Relaxed structures: W2S3Se

Biaxial strain was applied to a sheet of W2S3Se in its plane. Positive strain is tensile. Only the atoms relaxed in the strained cells.

A sheet of W2S3Se, -2% biaxial strain in its plane, relaxed in PBE (GPAW):
6
Lattice="3.154 0 0 0 5.4576 0 0 0 16.3031" pbc="T T F"
Se 1.577 0.905 6.476
S 0 3.636 6.653
W 0 1.827 8.231
W 1.577 4.534 8.232
S 1.577 0.905 9.799
S 0 3.637 9.825

A sheet of W2S3Se, -1% biaxial strain in its plane, relaxed in PBE (GPAW):
6
Lattice="3.1862 0 0 0 5.5133 0 0 0 16.3031" pbc="T T F"
Se 1.593 0.914 6.489
S 0 3.673 6.664
W 0 1.847 8.231
W 1.593 4.578 8.232
S 1.593 0.914 9.785
S 0 3.674 9.814
